Magnetic moments of KVF6 (P42/mcm)

The starting structure is that of KNbF6 (P-4c2), with Nb replaced by V.

VASP relaxed the atoms and the lattice in PBE+U, with PBE PAW potentials (F, K_sv, V_pv), a 520 eV cutoff, Gaussian smearing of 0.05 eV, U = 3.25 eV on V d and 5×5×2 k-points along the computed cell's own vectors. r2SCAN was run once at that geometry, with no U, from the same starting spins. The spins are collinear and spin–orbit coupling is left out, so no moment has an orbital part. An atom's moment is the part within a sphere round it, so the atoms' moments needn't add up to the cell's.

Computing times, on virtual CPUs of a shared Intel Xeon server
Method | k-points | Work | Runs | Total CPU time
PBE+U (VASP) | 5×5×2 | 1 cell of 16 atoms, relaxed | 3 | 31 min
r2SCAN (VASP) | 5×5×2 | 1 cell of 16 atoms, fixed geometry | 1 | 35 min
A total includes any relaxation, mostly from another method's geometry, and further runs for band edges, spin states, other properties or references, whose cells and meshes can differ.

The PBE+U formation energy is against the pure elements, each relaxed by the same method but with no U on V. It includes the fitted corrections of Wang et al. (2021) that the Materials Project uses: −0.462 eV for each F and −1.700 eV for each V. In a test on known compounds, such values lay typically 0.05 eV per atom from measured enthalpies, and over 0.18 in one case of ten. It doesn't show whether the crystal is stable against other compounds.

Property | Method and value
Net spin moment of the 16-atom cell | PBE+U gives 0.00 μB, r2SCAN gives 0.00 μB
Formation energy | PBE+U gives −3.018 eV/atom
Volume | PBE+U gives 16.76 Å³ per atom

In PBE+U the state given has no atom with a moment of 0.1 μB or more, and a gap at the computed k-points. Its spins started with sizes of 3 μB on V. The crystal was first relaxed from a start with parallel spins, and one other pattern of signs was then tried at that geometry. That ended with much the same moments as the first. An order that wasn't tried may lie lower. The relaxation kept the symmetry of the atoms and their starting spins. Any distortions of under 0.02 Å were then averaged out. The crystal started in the space group P-4c2 and ended in P42/mcm.

The crystal is tetragonal (P42/mcm). Its 16-atom cell in extended XYZ format, in Å:
16
Lattice="5.1957 0 0 0 5.1957 0 0 0 9.9324" pbc="T T T"
F 3.907 1.289 2.483
F 1.289 3.907 2.483
F 3.907 3.907 7.449
F 1.289 1.289 7.449
F 0.909 0.909 3.763
F 4.287 4.287 3.763
F 0.909 4.287 8.73
F 4.287 0.909 8.73
F 0.909 4.287 6.169
F 4.287 0.909 6.169
F 4.287 4.287 1.203
F 0.909 0.909 1.203
K 2.598 2.598 4.966
K 2.598 2.598 0
V 0 0 2.483
V 0 0 7.449

Spin moments in μB, in the same order of atoms:
PBE+U: 0.00 0.00 0.00 0.00 0.00 0.00 0.00 0.00 0.00 0.00 0.00 0.00 0.00 0.00 0.00 0.00
r2SCAN: 0.00 0.00 0.00 0.00 0.00 0.00 0.00 0.00 0.00 0.00 0.00 0.00 0.00 0.00 0.00 0.00